Crystal record: La3HF2Cl6 (Cm)

This crystal was built from LaHCl2 (R3m) by replacing 66.7% of the H by F in an ordered pattern.

We optimised the atoms and lattice with plane-wave r2SCAN+D3(BJ) in our DFT code, keeping the symmetry. For comparison we relaxed it with the hybrid HSE06+D3(BJ) (our DFT code) and rVV10 (our DFT code).

Computing times, on virtual CPUs of a shared AMD EPYC server
Method | k-points | One run
r2SCAN+D3(BJ) (our DFT code) | 4×5×5 | 2 min on 1 CPU
rVV10 (our DFT code) | 4×5×5 | 53 s on 1 CPU
DD-r2SCANH (VASP) | 3×3×3 | not given
HSE06+D3(BJ) (our DFT code) | 3×3×3 | 2.3 min on 1 CPU
One run is the wall time to compute the 12-atom cell from scratch, at fixed geometry with those k-points, plus any analysis of its bands, orbitals and charges, which differs between methods. One run of DD-r2SCANH (VASP) leaves out the run for its permittivity. Semilocal runs correct the energies, forces and stresses of HSE06+D3(BJ) (our DFT code) for a coarse k-mesh, and a single run's time leaves them out.

HSE06+D3(BJ) (our DFT code): In tests on layered crystals, this functional made a layer's own lattice about 1% too small, and put the layers about 3% too close. The HSE06+D3(BJ) k-mesh is coarse, which can put its gap about 0.05 eV off.

{"space_group": "Cm (No. 8)", "abc_angstrom": [7.155, 12.392, 6.833], "angles": [90, 110.42, 90], "sites": [["F", "4b", 0.0003, 0.3334, 0.0004], ["H", "2a", 0.9996, 0, 0.9998], ["Cl", "4b", 0.2462, 0.3388, 0.7225], ["Cl", "2a", 0.231, 0, 0.7244], ["Cl", "4b", 0.4315, 0.3385, 0.277], ["Cl", "2a", 0.4137, 0, 0.2775], ["La", "4b", 0.1638, 0.1639, 0.9994], ["La", "2a", 0.6721, 0, 0.0001]]}

At 0 K, r2SCAN+D3(BJ) finds no imaginary vibration at the zone centre.

Property | r2SCAN+D3(BJ) | HSE06+D3(BJ) | rVV10
Band gap (eV) | 4.52 | 5.60 | 3.85
Formation energy (eV/atom) | −2.981 | −2.884 | −2.809
Volume per atom (Å³) | 23.66 | 22.63 | 23.61
Bulk modulus (GPa) | n/a | 35 | 33

In r2SCAN+D3(BJ) the gap is nearly direct in this ordered cell; the valence edge is mainly H s and Cl p; the conduction edge is mainly La f. The hybrid DD-r2SCANH in the program VASP disagrees on the band gap, giving 7.10 eV. LDA in the program GPAW has no result, as it didn't converge within the allowed steps.